Relaxed structures: MoSi2

In MoSi2, one Mo atom in 9 was replaced by Zr, Nb or Sn. All runs used one cell of 27 atoms, in which the atoms and the lattice relaxed.

Zr substituting for Mo in MoSi2 (P6222), 1 in 9, relaxed in r2SCAN:
27
Lattice="-6.9701 4.0455 -0.0008 0.0184 -8.0591 0.0008 -2.3107 -4.0248 6.5547" pbc="T T T"
Zr -1.145 -6.041 1.093
Si -3.466 -4.652 1.116
Si -5.797 -3.383 1.11
Si -1.187 -3.34 1.075
Mo -3.481 -2.002 1.089
Si -1.121 -0.687 1.069
Si -5.732 -0.62 1.092
Si -3.551 0.64 1.092
Mo -5.803 2.021 1.095
Mo -2.305 -8.063 3.261
Si -4.632 -6.739 3.279
Si -6.943 -5.333 3.28
Si -2.35 -5.305 3.296
Mo -4.636 -4.008 3.312
Si -6.912 -2.722 3.306
Si -2.313 -2.694 3.275
Si -4.637 -1.321 3.285
Mo -6.954 0.016 3.268
Si -3.484 -8.661 5.434
Mo -3.458 -6.047 5.428
Si -3.439 -3.419 5.443
Si -5.76 -7.382 5.46
Mo -8.104 -6.021 5.471
Si -5.822 -4.678 5.461
Si -8.102 -3.346 5.454
Mo -5.805 -2 5.479
Si -8.13 -0.646 5.464

Zr substituting for Mo in MoSi2 (P6222), 1 in 9, relaxed in PBEsol:
27
Lattice="-6.9506 4.0321 -0.001 0.0166 -8.0354 0.001 -2.3054 -4.0137 6.541" pbc="T T T"
Zr -1.143 -6.023 1.091
Si -3.459 -4.644 1.113
Si -5.781 -3.37 1.107
Si -1.18 -3.332 1.073
Mo -3.472 -1.996 1.089
Si -1.123 -0.683 1.068
Si -5.727 -0.625 1.09
Si -3.531 0.643 1.09
Mo -5.787 2.013 1.091
Mo -2.301 -8.041 3.258
Si -4.621 -6.717 3.271
Si -6.925 -5.32 3.271
Si -2.338 -5.297 3.289
Mo -4.624 -3.998 3.303
Si -6.903 -2.711 3.298
Si -2.308 -2.687 3.267
Si -4.625 -1.318 3.277
Mo -6.935 0.017 3.264
Si -3.476 -8.646 5.424
Mo -3.451 -6.029 5.419
Si -3.433 -3.4 5.432
Si -8.082 -3.338 5.444
Si -5.747 -7.361 5.45
Mo -8.081 -6.006 5.457
Si -5.805 -4.667 5.451
Mo -5.791 -1.996 5.463
Si -8.109 -0.647 5.453

Nb substituting for Mo in MoSi2 (P6222), 1 in 9, relaxed in r2SCAN:
27
Lattice="-6.9182 4.0039 0 0.0083 -7.9933 0 -2.3005 -3.9942 6.5595" pbc="T T T"
Nb -1.145 -5.993 1.093
Si -3.437 -4.639 1.102
Si -5.773 -3.345 1.101
Si -1.174 -3.332 1.085
Mo -3.458 -1.992 1.094
Si -1.127 -0.662 1.084
Si -5.729 -0.641 1.093
Si -3.489 0.652 1.093
Mo -5.762 2 1.093
Mo -2.302 -8.002 3.28
Si -4.604 -6.684 3.281
Si -6.905 -5.302 3.28
Si -2.314 -5.288 3.287
Mo -4.605 -3.988 3.292
Si -6.898 -2.693 3.29
Si -2.301 -2.679 3.281
Si -4.61 -1.306 3.284
Mo -6.909 0.015 3.279
Si -3.472 -8.626 5.456
Si -5.735 -7.328 5.466
Mo -8.05 -5.986 5.467
Mo -3.448 -5.993 5.454
Si -5.782 -4.644 5.466
Si -3.428 -3.359 5.459
Si -8.045 -3.334 5.462
Mo -5.772 -1.992 5.466
Si -8.08 -0.648 5.465

Nb substituting for Mo in MoSi2 (P6222), 1 in 9, relaxed in PBEsol:
27
Lattice="-6.902 3.9938 -0.0001 0.0077 -7.9742 0.0001 -2.2955 -3.9849 6.5484" pbc="T T T"
Nb -1.143 -5.979 1.091
Si -3.431 -4.63 1.1
Si -5.759 -3.335 1.099
Si -1.169 -3.324 1.084
Mo -3.45 -1.987 1.092
Si -1.127 -0.66 1.083
Si -5.719 -0.642 1.091
Si -3.477 0.652 1.091
Mo -5.749 1.995 1.091
Mo -2.297 -7.983 3.276
Si -4.594 -6.666 3.275
Si -6.889 -5.291 3.275
Si -2.306 -5.279 3.281
Mo -4.595 -3.979 3.286
Si -6.885 -2.684 3.284
Si -2.296 -2.672 3.275
Si -4.599 -1.304 3.278
Mo -6.893 0.015 3.274
Si -3.463 -8.61 5.447
Mo -3.44 -5.979 5.445
Si -5.723 -7.31 5.457
Mo -8.032 -5.973 5.457
Si -5.767 -4.635 5.457
Si -8.028 -3.326 5.453
Si -3.422 -3.347 5.45
Mo -5.758 -1.987 5.455
Si -8.061 -0.648 5.456

Sn substituting for Mo in MoSi2 (P6222), 1 in 9, relaxed in r2SCAN:
27
Lattice="-6.9857 3.9939 0.0884 -0.034 -8.0467 -0.0884 -2.3934 -3.9602 6.5863" pbc="T T T"
Sn -1.442 -6.168 1.044
Si -3.649 -4.608 1.121
Si -5.853 -3.359 1.084
Si -1.182 -3.346 1.092
Mo -3.491 -2.03 1.076
Si -1.161 -0.812 1.055
Si -5.84 -0.68 1.132
Si -3.732 0.537 1.132
Mo -5.834 2.029 1.189
Mo -2.387 -8.005 3.175
Si -4.7 -6.726 3.271
Si -7.029 -5.273 3.297
Si -2.427 -5.206 3.328
Si -2.322 -2.638 3.278
Si -4.674 -1.302 3.347
Mo -4.738 -3.937 3.359
Si -6.972 -2.611 3.354
Mo -6.969 0.01 3.38
Si -3.486 -8.648 5.408
Mo -3.518 -6.051 5.403
Si -3.461 -3.415 5.434
Si -5.82 -7.367 5.465
Mo -8.2 -5.962 5.471
Si -5.914 -4.624 5.492
Si -8.189 -3.319 5.503
Mo -5.865 -1.981 5.587
Si -8.17 -0.615 5.572

Sn substituting for Mo in MoSi2 (P6222), 1 in 9, relaxed in PBEsol:
27
Lattice="-6.9684 3.9893 0.083 -0.0294 -8.0295 -0.083 -2.3819 -3.9548 6.5842" pbc="T T T"
Sn -1.398 -6.134 1.047
Si -3.631 -4.604 1.117
Si -5.828 -3.364 1.082
Si -1.185 -3.325 1.094
Mo -3.486 -2.022 1.083
Si -1.16 -0.803 1.06
Si -5.816 -0.672 1.13
Si -3.703 0.548 1.13
Mo -5.82 2.021 1.176
Mo -2.374 -7.981 3.183
Si -4.685 -6.703 3.269
Si -7.004 -5.27 3.296
Si -2.412 -5.211 3.329
Si -2.318 -2.635 3.28
Si -4.663 -1.302 3.336
Mo -4.722 -3.938 3.354
Si -6.956 -2.614 3.373
Mo -6.949 0.01 3.375
Si -3.481 -8.632 5.387
Mo -3.511 -6.035 5.407
Si -3.458 -3.399 5.431
Si -5.806 -7.345 5.465
Mo -8.174 -5.948 5.469
Si -5.887 -4.621 5.491
Si -8.167 -3.313 5.507
Mo -5.838 -1.981 5.578
Si -8.149 -0.616 5.564
